Trigonal Cu6Ga from first principles

Cu6Ga was derived from Cu6Ge (R-3m) by replacing Ge by Ga.

r2SCAN: meta-GGA DFT (our DFT code), gave the structure
MACE-MPA-0: machine-learned potential, relaxed for itself
BEEF-vdW: plane-wave DFT (VASP), relaxed for itself

Computing times, on virtual CPUs of a shared AMD EPYC server
Method | k-points | One run
r2SCAN (our DFT code) | 11×11×11 | 93 s on 1 CPU
r2SCAN (VASP) | 11×11×11 | not given
BEEF-vdW (VASP) | 11×11×11 | not given
HSE06 (our DFT code) | 9×9×9 | 52 s on 8 CPUs
MACE-MPA-0 | n/a | under 1 s on 1 CPU
One run is the wall time to compute the 7-atom cell from scratch, at fixed geometry with those k-points, plus any analysis of its bands, orbitals and charges, which differs between methods.

A machine-learned potential finds that this structure, once disturbed, distorts and gains at least 26 meV per atom. BEEF-vdW is a GGA with nonlocal correlation for dispersion forces, fitted with surface chemistry in mind. The density of states is a broadened average over interpolated bands, and can be 20% or more from the value at the Fermi level itself.

The crystal is trigonal, R-3m (No. 166, hexagonal axes), with a = 4.064 Å, c = 17.433 Å. Its sites are Cu 6c (0, 0, 0.1432), 6c (0, 0, 0.2851), 6c (0, 0, 0.4299); Ga 3a (0, 0, 0).

Property | r2SCAN | MACE-MPA-0 | BEEF-vdW
Formation energy (eV/atom) | −0.035 | −0.034 | −0.027
Volume per atom (Å³) | 11.87 | 12.47 | 12.72
Density of states at E_F (states/eV per atom) | 0.30 | n/a | 0.32

It has no band gap in r2SCAN. It has none in HSE06 either. The tight-binding model GFN1-xTB has no result, as it relaxes the crystal to another structure.

At 0 K, MACE-MPA-0 finds almost no stiffness against one strain.